Relaxed structures: HfO2

In HfO2, one O atom in 16 (4-fold site) was replaced by N or F. All runs used one cell of 24 atoms, in which the atoms and the lattice relaxed.

N substituting for O (4-fold site) in HfO2 (P21/c), 1 in 16, spin-polarized, relaxed in r2SCAN (VASP):
24
Lattice="4.2136 -0.0088 5.2348 -5.0934 5.1956 -0.0049 -5.0699 -5.1727 -0.006" pbc="T T T"
O -7.37 1.407 0.102
O -2.286 1.354 0.125
O -5.626 -0.869 0.798
O -0.499 -0.838 0.828
Hf -8.904 0.231 1.091
Hf -3.885 0.228 1.078
Hf -1.646 -2.356 1.514
Hf -1.636 2.768 1.575
O -5.02 -3.457 1.814
O -5.039 1.733 1.808
O -3.227 -1.253 2.458
O -3.205 3.923 2.499
O -2.702 -3.939 2.733
O -2.746 1.255 2.723
O -0.918 -1.722 3.422
O -0.917 3.444 3.45
Hf -4.263 -2.845 3.704
Hf -4.3 2.393 3.704
Hf -2.098 -0.214 4.098
Hf 3.011 -0.233 4.153
O -5.447 0.876 4.425
O -0.378 0.86 4.441
N -3.718 -1.265 5.044
O 1.419 -1.31 5.101

N substituting for O (4-fold site) in HfO2 (P21/c), 1 in 16, spin-polarized, relaxed in PBEsol (Quantum ESPRESSO):
24
Lattice="4.1786 -0.0152 5.2081 -5.0765 5.2216 0.0093 -5.0563 -5.2017 0.0232" pbc="T T T"
O -2.274 1.319 0.122
O -7.335 1.411 0.113
O -5.643 -0.856 0.831
O -0.48 -0.85 0.834
Hf -8.865 0.235 1.121
Hf -3.88 0.231 1.082
Hf -1.656 -2.365 1.52
Hf -1.68 2.783 1.56
O -5.002 -3.454 1.816
O -5.026 1.755 1.806
O -3.243 -1.257 2.479
O -3.217 3.949 2.546
O -2.694 -3.958 2.733
O -2.753 1.259 2.709
O -0.942 -1.744 3.431
O -0.919 3.45 3.457
Hf -4.257 -2.859 3.717
Hf -4.306 2.397 3.714
Hf -2.131 -0.22 4.085
Hf 2.973 -0.245 4.139
O -0.392 0.847 4.409
O -5.449 0.866 4.428
N -3.662 -1.3 5.118
O 1.383 -1.337 5.115

F substituting for O (4-fold site) in HfO2 (P21/c), 1 in 16, relaxed in r2SCAN (VASP):
24
Lattice="4.1982 0.01 5.1945 -5.1379 5.175 0.0649 -5.1029 -5.1404 0.0166" pbc="T T T"
O -2.329 1.413 0.138
O -7.428 1.303 0.172
O -5.676 -0.858 0.815
O -0.494 -0.841 0.814
Hf -3.898 0.232 1.125
Hf -9.048 0.32 1.196
Hf -1.674 -2.36 1.524
Hf -1.681 2.787 1.633
O -5.086 1.723 1.847
O -5.089 -3.425 1.871
O -3.256 3.928 2.494
O -3.286 -1.233 2.55
O -2.734 -3.879 2.727
O -2.759 1.273 2.753
O -0.93 -1.693 3.394
O -0.944 3.454 3.478
Hf -4.324 -2.81 3.674
Hf -4.36 2.384 3.739
Hf -2.075 -0.174 4.122
Hf 2.977 -0.227 4.125
O -0.401 0.854 4.402
O -5.557 0.916 4.493
F -3.833 -1.25 5.119
O 1.372 -1.301 5.104

F substituting for O (4-fold site) in HfO2 (P21/c), 1 in 16, relaxed in PBEsol (Quantum ESPRESSO):
24
Lattice="4.1965 0.0094 5.1862 -5.1424 5.1891 0.0694 -5.1084 -5.1554 0.0233" pbc="T T T"
O -2.324 1.412 0.133
O -7.431 1.304 0.173
O -5.685 -0.847 0.831
O -0.5 -0.834 0.825
Hf -3.897 0.236 1.127
Hf -9.056 0.324 1.204
Hf -1.682 -2.364 1.526
Hf -1.688 2.8 1.633
O -5.087 1.739 1.84
O -5.093 -3.425 1.865
O -3.266 3.94 2.504
O -3.296 -1.235 2.56
O -2.734 -3.891 2.723
O -2.761 1.276 2.747
O -0.94 -1.71 3.404
O -0.953 3.452 3.485
Hf -4.329 -2.82 3.675
Hf -4.364 2.386 3.74
Hf -2.085 -0.178 4.122
Hf 2.967 -0.23 4.122
O -0.398 0.844 4.386
O -5.563 0.905 4.486
F -3.844 -1.261 5.13
O 1.361 -1.308 5.108
